Trigonal HgGeNAs from first principles

This crystal was built from HgSiNP (P3m1; itself made from GaP by substitution) by replacing P by As, then replacing Si by Ge.

We optimised the atoms and lattice with plane-wave PBE in VASP, keeping the symmetry. For comparison we relaxed it with the machine-learned potential PET-OMAD-S and LDA (GPAW).

Computing times, on virtual CPUs of a shared server
Method | k-points | One run
PBE (VASP) | 8×8×4 | not given
LDA (GPAW) | 8×8×4 | 69 s on 2 CPUs
MS2 (GPAW) | 8×8×4 | 3 min on 2 CPUs
B3LYP (PySCF) | 5×5×3 | not given
PET-OMAD-S | n/a | under 1 s on 1 CPU
One run is the wall time to compute the 4-atom cell from scratch, at fixed geometry with those k-points, plus any analysis of its bands, orbitals and charges, which differs between methods.

data_HgGeNAs
_symmetry_space_group_name_H-M 'P3m1'
_symmetry_Int_Tables_number 156
_cell_length_a 3.853
_cell_length_b 3.853
_cell_length_c 6.438
_cell_angle_alpha 90
_cell_angle_beta 90
_cell_angle_gamma 120
loop_
_atom_site_label
_atom_site_fract_x
_atom_site_fract_y
_atom_site_fract_z
N1 0.3333 0.6667 0.8452
Ge1 0.3333 0.6667 0.5601
As1 0 0 0.3819
Hg1 0 0 0.9608

Hg has 1 As at 2.71 and 3 N at 2.35 Å; Ge has 3 As at 2.50 and 1 N at 1.83 Å.

Property | Method and value
Formation energy (eV/atom) | PBE gives 0.420, PET-OMAD-S gives 0.345, LDA gives 0.293
Volume per atom (Å³) | PBE gives 20.69, PET-OMAD-S gives 19.61, LDA gives 19.09
Bulk modulus (GPa) | PBE gives 66, PET-OMAD-S gives 70
Highest TO phonon at Γ (cm⁻¹) | PBE gives 628, PET-OMAD-S gives 661

It has no band gap in PBE.

At 0 K, PBE finds no imaginary vibration at the zone centre. In PBE it is unstable against its elements.